Relaxed structures: Mg2Pb2S3Se

In Mg2Pb2S3Se, one S atom in 12 (site 3 of 3) was replaced by Cl, Br or Sb. All runs used one cell of 32 atoms, in which the atoms and the lattice relaxed.

Mg2Pb2S3Se (Pm), relaxed in r2SCAN+rVV10 (our DFT code):
{"group": "Pm", "cell": {"a": 6.842, "b": 3.951, "c": 7.036, "beta": 108.91}, "sites": [["Mg", "1a", 0.4867, 0, 0.4926], ["Mg", "1b", 0.0087, 0.5, 0.497], ["Pb", "1a", 0.0035, 0, 0.0051], ["Pb", "1b", 0.4987, 0.5, 0.002], ["S", "1a", 0.2372, 0, 0.7119], ["S", "1a", 0.7621, 0, 0.2844], ["S", "1b", 0.2637, 0.5, 0.2915], ["Se", "1b", 0.7393, 0.5, 0.7155]]}

Mg2Pb2S3Se (Pm), relaxed in TM (VASP):
{"group": "Pm", "cell": {"a": 6.81, "b": 3.933, "c": 7.04, "beta": 108.81}, "sites": [["Mg", "1a", 0.4871, 0, 0.4923], ["Mg", "1b", 0.0083, 0.5, 0.4965], ["Pb", "1a", 0.004, 0, 0.0057], ["Pb", "1b", 0.4981, 0.5, 0.0013], ["S", "1a", 0.2365, 0, 0.7099], ["S", "1a", 0.7628, 0, 0.2869], ["S", "1b", 0.2644, 0.5, 0.2933], ["Se", "1b", 0.7389, 0.5, 0.7141]]}

Mg2Pb2S3Se (Pm), relaxed in LDA (CP2K):
{"group": "Pm", "cell": {"a": 6.796, "b": 3.925, "c": 6.885, "beta": 109.2}, "sites": [["Mg", "1a", 0.4877, 0, 0.4915], ["Mg", "1b", 0.0072, 0.5, 0.4965], ["Pb", "1a", 0.0036, 0, 0.0052], ["Pb", "1b", 0.4987, 0.5, 0.002], ["S", "1a", 0.239, 0, 0.717], ["S", "1a", 0.7611, 0, 0.2814], ["S", "1b", 0.2621, 0.5, 0.2869], ["Se", "1b", 0.7407, 0.5, 0.7195]]}

Cl substituting for S (site 3 of 3) in Mg2Pb2S3Se (Pm), 1 in 12, relaxed in r2SCAN (our DFT code):
32
Lattice="-4.9375 0 -6.5638 -2.2644 -7.8549 6.4194 -2.2644 7.8549 6.4194" pbc="T T T"
S -4.616 0.001 -1.615
Pb -7.07 3.962 -0.196
Mg -3.705 -1.964 -0.072
Mg -3.524 1.936 -0.112
Se -5.751 -5.898 1.535
S -2.612 -3.905 1.461
S -2.612 -0.022 1.461
Se -5.751 1.97 1.535
S -2.603 3.927 1.52
Se -5.815 -1.964 1.613
Se -5.693 5.891 1.597
Mg -4.787 -7.761 3.173
Mg -4.645 -3.935 3.213
Pb -8.236 -1.964 3.247
Pb -1.132 -1.964 3.201
Mg -4.645 0.008 3.213
Pb -1.191 1.955 3.185
Mg -4.787 3.834 3.173
Cl -4.072 5.891 4.608
S -3.765 -5.924 4.665
S -3.734 -1.964 4.683
S -3.765 1.997 4.665
S -6.755 -3.941 4.808
S -6.755 0.014 4.808
S -6.88 3.927 4.804
Pb -9.335 -0.035 6.224
Mg -5.758 -1.964 6.331
Mg -5.788 1.992 6.308
Pb -2.342 -3.941 6.402
Pb -2.342 0.013 6.402
S -4.868 0.001 7.94
Pb -3.456 1.972 9.605

Cl substituting for S (site 3 of 3) in Mg2Pb2S3Se (Pm), 1 in 12, relaxed in PBEsol (our DFT code):
32
Lattice="-4.87 0 -6.5148 -2.2467 -7.8019 6.3813 -2.2467 7.8019 6.3813" pbc="T T T"
S -4.561 0 -1.599
Pb -7.026 3.922 -0.173
Mg -3.653 -1.95 -0.054
Mg -3.479 1.929 -0.106
S -2.571 -3.876 1.449
S -2.571 -0.025 1.449
Se -5.681 -5.851 1.528
Se -5.681 1.95 1.528
S -2.572 3.912 1.521
Se -5.761 -1.95 1.616
Se -5.63 5.851 1.596
Mg -4.726 -7.714 3.153
Mg -4.597 -3.908 3.198
Pb -8.185 -1.95 3.195
Pb -1.124 -1.95 3.182
Mg -4.597 0.007 3.198
Pb -1.152 1.954 3.192
Mg -4.726 3.813 3.153
S -3.713 -5.886 4.646
S -3.713 1.985 4.646
Cl -4.002 5.851 4.593
S -3.696 -1.95 4.657
S -6.696 -3.925 4.778
S -6.696 0.024 4.778
S -6.807 3.901 4.782
Pb -9.273 -0.021 6.208
Mg -5.717 -1.95 6.287
Mg -5.725 1.972 6.276
Pb -2.32 -3.911 6.354
Pb -2.32 0.01 6.354
S -4.818 -0.011 7.903
Pb -3.399 1.947 9.573

Cl substituting for S (site 3 of 3) in Mg2Pb2S3Se (Pm), 1 in 12, relaxed in r2SCAN+rVV10 (our DFT code):
32
Lattice="-4.9251 0 -6.54 -2.2501 -7.812 6.3896 -2.2501 7.812 6.3896" pbc="T T T"
S -4.598 0.001 -1.612
Pb -7.062 3.94 -0.199
Mg -3.686 -1.953 -0.069
Mg -3.51 1.926 -0.114
S -2.596 -3.881 1.444
S -2.596 -0.025 1.444
Se -5.725 -5.864 1.523
Se -5.725 1.958 1.523
S -2.591 3.912 1.516
Se -5.798 -1.953 1.605
Se -5.672 5.859 1.586
Mg -4.761 -7.722 3.15
Mg -4.761 3.816 3.15
Mg -4.629 -3.914 3.192
Pb -8.222 -1.953 3.214
Pb -1.126 -1.953 3.188
Mg -4.629 0.008 3.192
Pb -1.169 1.95 3.184
S -3.743 -5.894 4.642
S -3.743 1.988 4.642
Cl -4.047 5.859 4.585
S -3.719 -1.953 4.657
S -6.727 -3.927 4.78
S -6.727 0.021 4.78
S -6.848 3.905 4.778
Pb -9.312 -0.034 6.191
Mg -5.738 -1.953 6.296
Mg -5.76 1.98 6.276
Pb -2.325 -3.92 6.367
Pb -2.325 0.014 6.367
S -4.841 -0.006 7.906
Pb -3.419 1.956 9.573

Cl substituting for S (site 3 of 3) in Mg2Pb2S3Se (Pm), 1 in 12, relaxed in TM (VASP):
32
Lattice="-4.9514 0 -6.5262 -2.235 -7.764 6.3556 -2.235 7.764 6.3556" pbc="T T T"
Pb -6.064 -1.941 -3.352
S -4.593 0.001 -1.613
Pb -7.086 3.906 -0.214
Mg -3.689 -1.941 -0.078
Mg -3.511 1.921 -0.118
S -2.61 -3.855 1.422
S -2.61 -0.027 1.422
Se -5.719 -5.823 1.501
Se -5.719 1.941 1.501
S -2.608 3.892 1.497
Se -5.799 -1.941 1.588
Se -5.665 5.823 1.566
Mg -4.757 -7.678 3.122
Mg -4.757 3.796 3.122
Mg -4.621 -3.889 3.162
Pb -8.234 -1.941 3.166
Mg -4.621 0.007 3.162
Pb -1.147 1.941 3.179
S -3.748 -5.858 4.607
S -3.728 -1.941 4.618
S -3.748 1.976 4.607
Cl -4.024 5.823 4.557
S -6.716 -3.905 4.741
S -6.716 0.023 4.741
S -6.828 3.881 4.743
Pb -9.321 -0.024 6.141
Mg -5.735 -1.941 6.247
Mg -5.746 1.961 6.238
Pb -2.315 -3.895 6.327
Pb -2.315 0.013 6.327
S -4.843 -0.01 7.853
Pb -3.382 1.941 9.535

Cl substituting for S (site 3 of 3) in Mg2Pb2S3Se (Pm), 1 in 12, relaxed in LDA (CP2K):
32
Lattice="-4.7725 0 -6.4572 -2.2389 -7.7799 6.3528 -2.2389 7.7799 6.3528" pbc="T T T"
S -4.515 0.007 -1.577
Pb -6.927 3.924 -0.156
Mg -3.425 1.929 -0.082
Mg -3.606 -1.945 -0.029
Se -5.636 -5.842 1.525
S -2.518 -3.868 1.46
S -2.518 -0.022 1.46
Se -5.636 1.952 1.525
S -2.519 3.903 1.533
Se -5.712 -1.945 1.618
Se -5.578 5.835 1.599
Mg -4.661 -7.694 3.139
Mg -4.661 3.804 3.139
Mg -4.532 -3.9 3.189
Pb -8.08 -1.945 3.236
Pb -1.118 -1.945 3.172
Mg -4.532 0.01 3.189
Pb -1.143 1.949 3.184
S -3.652 -5.876 4.641
S -3.652 1.986 4.641
Cl -3.972 5.835 4.589
S -3.636 -1.945 4.652
S -6.63 -3.911 4.764
S -6.63 0.021 4.764
S -6.754 3.883 4.776
Pb -9.166 -0.034 6.197
Pb -2.303 -3.895 6.326
Mg -5.65 -1.945 6.287
Pb -2.303 0.005 6.326
Mg -5.664 1.961 6.271
S -4.758 -0.013 7.886
Pb -3.382 1.941 9.537

Br substituting for S (site 3 of 3) in Mg2Pb2S3Se (Pm), 1 in 12, relaxed in r2SCAN (our DFT code):
32
Lattice="-4.9564 0 -6.615 -2.2622 -7.8639 6.4617 -2.2622 7.8639 6.4617" pbc="T T T"
Pb -6.083 -1.966 -3.38
S -4.596 -0.005 -1.63
Mg -3.724 -1.966 -0.052
Mg -3.536 1.926 -0.12
Pb -7.076 3.882 -0.134
S -2.615 -3.917 1.489
S -2.615 -0.015 1.489
S -2.618 3.907 1.491
Se -5.766 -5.857 1.55
Se -5.795 -1.966 1.616
Se -5.766 1.925 1.55
Se -5.712 5.898 1.611
Mg -4.812 -7.715 3.158
Mg -4.655 -3.924 3.242
Pb -8.177 -1.966 3.174
Mg -4.655 -0.008 3.242
Pb -1.222 1.978 3.213
Mg -4.812 3.783 3.158
S -3.786 -5.904 4.683
S -3.768 -1.966 4.708
S -3.786 1.972 4.683
Br -3.901 5.898 4.659
S -6.803 -3.924 4.842
S -6.803 -0.007 4.842
S -6.858 3.936 4.831
Pb -9.339 0.05 6.328
Mg -5.798 2.006 6.342
Pb -2.359 -3.935 6.411
Mg -5.791 -1.966 6.362
Pb -2.359 0.003 6.411
S -4.88 0.025 7.952
Pb -3.485 1.954 9.675

Br substituting for S (site 3 of 3) in Mg2Pb2S3Se (Pm), 1 in 12, relaxed in PBEsol (our DFT code):
32
Lattice="-4.8739 0 -6.562 -2.2488 -7.8154 6.4281 -2.2488 7.8154 6.4281" pbc="T T T"
S -4.533 -0.005 -1.617
Mg -3.488 1.925 -0.117
Pb -7.026 3.835 -0.101
Mg -3.665 -1.954 -0.027
S -2.575 -3.892 1.48
S -2.575 -0.015 1.48
S -2.582 3.905 1.503
Se -5.686 -5.804 1.551
Se -5.72 -1.954 1.633
Se -5.686 1.896 1.551
Se -5.654 5.862 1.609
Mg -4.74 -7.675 3.137
Pb -8.141 -1.954 3.113
Mg -4.74 3.767 3.137
Mg -4.611 -3.904 3.242
Pb -1.137 -1.954 3.213
Mg -4.611 -0.003 3.242
Pb -1.172 1.97 3.227
S -3.728 -5.874 4.674
S -3.742 -1.954 4.682
S -3.728 1.966 4.674
Br -3.836 5.862 4.664
S -6.749 -3.918 4.823
S -6.749 0.011 4.823
S -6.781 3.913 4.811
Mg -5.751 -1.954 6.33
Pb -9.274 0.073 6.327
Mg -5.737 1.983 6.311
Pb -2.325 -3.888 6.368
Pb -2.325 -0.02 6.368
S -4.831 0.002 7.931
Pb -3.421 1.938 9.655

Br substituting for S (site 3 of 3) in Mg2Pb2S3Se (Pm), 1 in 12, relaxed in r2SCAN+rVV10 (our DFT code):
32
Lattice="-4.9395 0 -6.591 -2.249 -7.8166 6.4342 -2.249 7.8166 6.4342" pbc="T T T"
S -4.59 -0.001 -1.63
Mg -3.52 1.918 -0.122
Pb -7.064 3.877 -0.139
Mg -3.71 -1.954 -0.039
Se -5.739 -5.819 1.54
S -2.602 -3.889 1.472
S -2.602 -0.019 1.472
Se -5.739 1.911 1.54
S -2.61 3.894 1.48
Se -5.79 -1.954 1.606
Se -5.685 5.862 1.606
Mg -4.783 -7.671 3.136
Pb -8.182 -1.954 3.144
Mg -4.783 3.763 3.136
Mg -4.635 -3.904 3.226
Pb -1.124 -1.954 3.211
Mg -4.635 -0.004 3.226
Pb -1.184 1.992 3.217
Br -3.901 5.862 4.634
S -3.756 -5.878 4.666
S -3.739 -1.954 4.689
S -3.756 1.969 4.666
S -6.762 -3.913 4.828
S -6.762 0.004 4.828
S -6.839 3.91 4.804
Mg -5.763 -1.954 6.333
Pb -9.313 0.031 6.295
Mg -5.769 1.99 6.312
Pb -2.34 -3.92 6.381
Pb -2.34 0.012 6.381
S -4.859 0.014 7.914
Pb -3.433 1.917 9.651

Br substituting for S (site 3 of 3) in Mg2Pb2S3Se (Pm), 1 in 12, relaxed in TM (VASP):
32
Lattice="-4.9656 0 -6.5693 -2.2364 -7.7763 6.3946 -2.2364 7.7763 6.3946" pbc="T T T"
S -4.587 0 -1.629
Pb -7.083 3.842 -0.159
Mg -3.72 -1.944 -0.05
Mg -3.524 1.915 -0.13
S -2.616 -3.87 1.45
S -2.616 -0.018 1.45
Se -5.733 -5.781 1.515
Se -5.733 1.893 1.515
S -2.624 3.884 1.474
Se -5.785 -1.944 1.591
Se -5.686 5.832 1.579
Mg -4.783 -7.635 3.103
Pb -8.199 -1.944 3.106
Mg -4.783 3.747 3.103
Mg -4.633 -3.884 3.196
Pb -1.119 -1.944 3.193
Mg -4.633 -0.004 3.196
Pb -1.169 1.969 3.205
S -3.761 -5.849 4.631
S -3.753 -1.944 4.644
S -3.761 1.961 4.631
Br -3.897 5.832 4.609
S -6.749 -3.897 4.784
S -6.749 0.009 4.784
S -6.824 3.888 4.766
Pb -9.32 0.046 6.236
Pb -2.33 -3.889 6.339
Mg -5.762 -1.944 6.28
Pb -2.33 0.001 6.339
Mg -5.76 1.973 6.265
S -4.86 0.005 7.869
Pb -3.405 1.919 9.599

Br substituting for S (site 3 of 3) in Mg2Pb2S3Se (Pm), 1 in 12, relaxed in LDA (CP2K):
32
Lattice="-4.7876 0 -6.521 -2.2345 -7.7707 6.4069 -2.2345 7.7707 6.4069" pbc="T T T"
S -4.5 -0.003 -1.601
Mg -3.435 1.912 -0.092
Pb -6.936 3.836 -0.084
Mg -3.618 -1.943 -0.01
S -2.524 -3.86 1.484
S -2.524 -0.025 1.484
S -2.532 3.875 1.494
Se -5.636 -5.774 1.555
Se -5.693 -1.943 1.622
Se -5.636 1.888 1.555
Se -5.59 5.828 1.626
Mg -4.686 -7.634 3.127
Pb -8.038 -1.943 3.133
Mg -4.686 3.749 3.127
Mg -4.545 -3.882 3.231
Pb -1.119 -1.943 3.201
Mg -4.545 -0.004 3.231
Pb -1.155 1.985 3.224
Br -3.79 5.828 4.643
S -3.663 -5.851 4.669
S -3.661 -1.943 4.694
S -3.663 1.966 4.669
S -6.678 -3.899 4.82
S -6.678 0.013 4.82
S -6.734 3.888 4.806
Pb -2.305 -3.893 6.344
Mg -5.681 -1.943 6.329
Pb -9.171 0.05 6.323
Pb -2.305 0.008 6.344
Mg -5.669 1.974 6.315
S -4.767 0.01 7.901
Pb -3.389 1.9 9.63

Sb substituting for S (site 3 of 3) in Mg2Pb2S3Se (Pm), 1 in 12, relaxed in r2SCAN (our DFT code):
32
Lattice="-4.7669 0 -6.5916 -2.3151 -7.9968 6.5433 -2.3151 7.9968 6.5433" pbc="T T T"
Pb -5.876 -1.999 -3.278
Pb -5.92 2.007 -3.277
S -4.515 0.06 -1.62
Mg -3.489 2.013 -0.096
Pb -0.046 -0.025 0.002
Mg -3.534 -1.999 0.17
S -2.563 3.991 1.469
S -2.547 -4.038 1.59
S -2.547 0.04 1.59
Se -5.665 -5.92 1.654
Se -5.64 -1.999 1.679
Se -5.665 1.922 1.654
Se -5.672 5.998 1.693
Mg -4.673 -7.78 3.207
Mg -4.673 3.781 3.207
Pb -8.236 1.992 3.266
Mg -4.684 -3.969 3.365
Mg -4.684 -0.029 3.365
S -3.748 -5.943 4.817
S -3.763 -1.999 4.817
S -3.748 1.944 4.817
Sb -3.812 5.998 4.764
S -6.83 3.938 4.923
S -6.815 -3.986 4.957
S -6.815 -0.012 4.957
Mg -5.805 1.985 6.447
Pb -2.368 -3.981 6.502
Mg -5.816 -1.999 6.458
Pb -2.368 -0.018 6.502
Pb -2.361 4.023 6.545
S -4.878 0.007 8.012
Pb -3.52 -1.999 9.812

Sb substituting for S (site 3 of 3) in Mg2Pb2S3Se (Pm), 1 in 12, relaxed in PBEsol (our DFT code):
32
Lattice="-4.7044 0 -6.5383 -2.2986 -7.9419 6.5004 -2.2986 7.9419 6.5004" pbc="T T T"
Pb -5.827 -1.985 -3.264
Pb -5.861 1.995 -3.253
S -4.463 0.039 -1.595
Mg -3.447 1.988 -0.086
Pb -0.033 -0.03 0.001
Mg -3.529 -1.985 0.143
S -2.527 3.96 1.474
Se -5.613 -5.873 1.641
S -2.528 -4.012 1.589
S -2.528 0.041 1.589
Se -5.613 1.902 1.641
Se -5.599 -1.985 1.691
Se -5.597 5.956 1.701
Mg -4.618 -7.724 3.182
Pb -8.16 1.976 3.248
Mg -4.618 3.754 3.182
Mg -4.626 -3.95 3.345
Mg -4.626 -0.021 3.345
Sb -3.792 5.956 4.731
S -3.7 -5.909 4.796
S -3.722 -1.985 4.786
S -3.7 1.938 4.796
S -6.753 -3.962 4.938
S -6.753 -0.009 4.938
S -6.762 3.932 4.906
Pb -2.34 -3.948 6.448
Mg -5.758 -1.985 6.429
Pb -2.34 -0.023 6.448
Mg -5.746 1.983 6.414
Pb -2.332 4.001 6.501
S -4.826 0.011 7.975
Pb -3.486 -1.985 9.758

Sb substituting for S (site 3 of 3) in Mg2Pb2S3Se (Pm), 1 in 12, relaxed in r2SCAN+rVV10 (our DFT code):
32
Lattice="-4.7542 0 -6.5622 -2.3044 -7.9561 6.5108 -2.3044 7.9561 6.5108" pbc="T T T"
Pb -5.87 -1.989 -3.275
Pb -5.913 1.999 -3.271
S -4.497 0.048 -1.607
Mg -3.479 1.996 -0.092
Pb -0.04 -0.022 -0.001
Mg -3.543 -1.989 0.134
S -2.551 3.966 1.467
Se -5.647 -5.888 1.646
S -2.543 -4.018 1.583
S -2.543 0.04 1.583
Se -5.647 1.91 1.646
Se -5.621 -1.989 1.671
Se -5.646 5.967 1.687
Mg -4.658 -7.747 3.188
Pb -8.217 1.979 3.24
Mg -4.658 3.769 3.188
Mg -4.662 -3.952 3.342
Mg -4.662 -0.027 3.342
Sb -3.785 5.967 4.742
S -3.732 -5.917 4.795
S -3.749 -1.989 4.791
S -3.732 1.939 4.795
S -6.79 -3.968 4.935
S -6.79 -0.01 4.935
S -6.802 3.93 4.903
Mg -5.795 -1.989 6.429
Mg -5.783 1.982 6.419
Pb -2.352 -3.959 6.466
Pb -2.352 -0.019 6.466
Pb -2.344 4 6.51
S -4.856 0.012 7.978
Pb -3.493 -1.989 9.766

Sb substituting for S (site 3 of 3) in Mg2Pb2S3Se (Pm), 1 in 12, relaxed in TM (VASP):
32
Lattice="-4.7662 0 -6.5428 -2.2927 -7.9178 6.4789 -2.2927 7.9178 6.4789" pbc="T T T"
Pb -5.887 -1.979 -3.281
Pb -5.921 1.994 -3.266
S -4.476 0.033 -1.601
Mg -3.475 1.978 -0.096
Pb -0.036 -0.03 -0.002
Mg -3.557 -1.979 0.119
S -2.559 3.942 1.454
Se -5.641 -5.852 1.624
S -2.562 -4 1.573
S -2.562 0.041 1.573
Se -5.641 1.893 1.624
Se -5.621 -1.979 1.666
Se -5.624 5.938 1.683
Mg -4.647 -7.705 3.158
Pb -8.213 1.965 3.213
Mg -4.647 3.746 3.158
Mg -4.653 -3.937 3.319
Mg -4.653 -0.022 3.319
Sb -3.788 5.938 4.709
S -3.734 -5.891 4.766
S -3.756 -1.979 4.756
S -3.734 1.933 4.766
S -6.771 -3.949 4.912
S -6.771 -0.01 4.912
S -6.769 3.926 4.878
Pb -2.336 -3.935 6.424
Mg -5.781 -1.979 6.397
Pb -2.336 -0.024 6.424
Mg -5.768 1.981 6.383
Pb -2.329 3.989 6.477
S -4.851 0.017 7.933
Pb -3.469 -1.979 9.731

Sb substituting for S (site 3 of 3) in Mg2Pb2S3Se (Pm), 1 in 12, relaxed in LDA (CP2K):
32
Lattice="-4.6281 0 -6.4828 -2.284 -7.8955 6.4614 -2.284 7.8955 6.4614" pbc="T T T"
Pb -5.755 -1.974 -3.233
S -4.429 0.036 -1.583
Mg -3.404 1.972 -0.068
Pb -0.024 -0.022 -0.002
Mg -3.495 -1.974 0.114
S -2.475 3.946 1.485
Se -5.561 -5.845 1.645
S -2.474 -3.993 1.584
S -2.474 0.046 1.584
Se -5.561 1.897 1.645
Se -5.544 -1.974 1.676
Se -5.563 5.922 1.688
Mg -4.58 -7.709 3.181
Mg -4.58 3.761 3.181
Mg -4.568 -3.929 3.316
Mg -4.568 -0.019 3.316
Pb -1.154 1.982 3.265
Sb -3.701 5.922 4.732
S -3.642 -5.878 4.781
S -3.665 -1.974 4.775
S -3.642 1.93 4.781
S -6.69 -3.944 4.915
S -6.69 -0.004 4.915
S -6.713 3.912 4.879
Pb -2.33 -3.928 6.412
Mg -5.707 -1.974 6.406
Pb -2.33 -0.02 6.412
Mg -5.688 1.976 6.394
Pb -2.307 3.97 6.46
S -4.759 0.002 7.946
Pb -3.458 -1.974 9.698
Pb -3.438 1.965 9.727
